Relaxed structures: K2InBiCl6

In K2InBiCl6, every K atom was replaced by Li or Rb. Each began in the structure of K2InBiCl6, and the atoms and the lattice relaxed within its symmetry.

K2InBiCl6 (R3), relaxed in PBEsol (VASP):
{"group": "R3", "cell": {"a": 7.618, "c": 19.717}, "sites": [["Bi", "3a", 0, 0, 0.6995], ["Cl", "9b", 0.0053, 0.393, 0.4388], ["Cl", "9b", 0.0721, 0.6971, 0.2802], ["In", "3a", 0, 0, 0.2053], ["K", "3a", 0, 0, 0.4901], ["K", "3a", 0, 0, 0.9979]]}

K2InBiCl6 (R3), relaxed in r2SCAN (VASP):
{"group": "R3", "cell": {"a": 7.711, "c": 19.769}, "sites": [["Bi", "3a", 0, 0, 0.3007], ["Cl", "9b", 0.0226, 0.7361, 0.3867], ["Cl", "9b", 0.0578, 0.342, 0.895], ["In", "3a", 0, 0, 0.7929], ["K", "3a", 0, 0, 0.0007], ["K", "3a", 0, 0, 0.5106]]}

Li2InBiCl6 (R-3), relaxed in PBEsol (VASP):
{"group": "R-3", "cell": {"a": 6.562, "c": 22.388}, "sites": [["Bi", "3a", 0, 0, 0], ["Cl", "18f", 0.002, 0.6522, 0.0646], ["In", "3b", 0, 0, 0.5], ["Li", "6c", 0, 0, 0.3296]]}

Li2InBiCl6 (R-3), relaxed in r2SCAN (VASP):
{"group": "R-3", "cell": {"a": 6.608, "c": 22.802}, "sites": [["Bi", "3a", 0, 0, 0], ["Cl", "18f", 0.0008, 0.6524, 0.0636], ["In", "3b", 0, 0, 0.5], ["Li", "6c", 0, 0, 0.3288]]}

Rb2InBiCl6 (R3), relaxed in PBEsol (VASP):
{"group": "R3", "cell": {"a": 7.801, "c": 19.464}, "sites": [["Bi", "3a", 0, 0, 0.7013], ["Cl", "9b", 0.0076, 0.4162, 0.4425], ["Cl", "9b", 0.0926, 0.7251, 0.2829], ["In", "3a", 0, 0, 0.205], ["Rb", "3a", 0, 0, 0.4809], ["Rb", "3a", 0, 0, 0.9864]]}

Rb2InBiCl6 (R3), relaxed in r2SCAN (VASP):
{"group": "R3", "cell": {"a": 7.955, "c": 19.187}, "sites": [["Bi", "3a", 0, 0, 0.2977], ["Cl", "9b", 0.0397, 0.6135, 0.0502], ["Cl", "9b", 0.0835, 0.3444, 0.8892], ["In", "3a", 0, 0, 0.7935], ["Rb", "3a", 0, 0, 0.017], ["Rb", "3a", 0, 0, 0.5239]]}

Rb2InBiCl6 (R3), held on the lattice of K2InBiCl6, relaxed in HSE06 (VASP):
{"group": "R3", "cell": {"a": 7.722, "c": 20.293}, "sites": [["Bi", "3a", 0, 0, 0.7001], ["Cl", "9b", 0.0112, 0.4137, 0.4396], ["Cl", "9b", 0.0904, 0.7245, 0.2841], ["In", "3a", 0, 0, 0.2047], ["Rb", "3a", 0, 0, 0.485], ["Rb", "3a", 0, 0, 0.9892]]}

Rb2InBiCl6 (R3), held on the lattice of K2InBiCl6, relaxed in PBEsol (VASP):
{"group": "R3", "cell": {"a": 7.618, "c": 19.718}, "sites": [["Bi", "3a", 0, 0, 0.701], ["Cl", "9b", 0.0043, 0.4146, 0.4421], ["Cl", "9b", 0.0914, 0.7301, 0.283], ["In", "3a", 0, 0, 0.2039], ["Rb", "3a", 0, 0, 0.4832], ["Rb", "3a", 0, 0, 0.9866]]}

Rb2InBiCl6 (R3), held on the lattice of K2InBiCl6, relaxed in r2SCAN (VASP):
{"group": "R3", "cell": {"a": 7.709, "c": 19.785}, "sites": [["Bi", "3a", 0, 0, 0.7012], ["Cl", "9b", 0.007, 0.4157, 0.4421], ["Cl", "9b", 0.092, 0.7288, 0.2837], ["In", "3a", 0, 0, 0.2046], ["Rb", "3a", 0, 0, 0.4814], ["Rb", "3a", 0, 0, 0.9853]]}
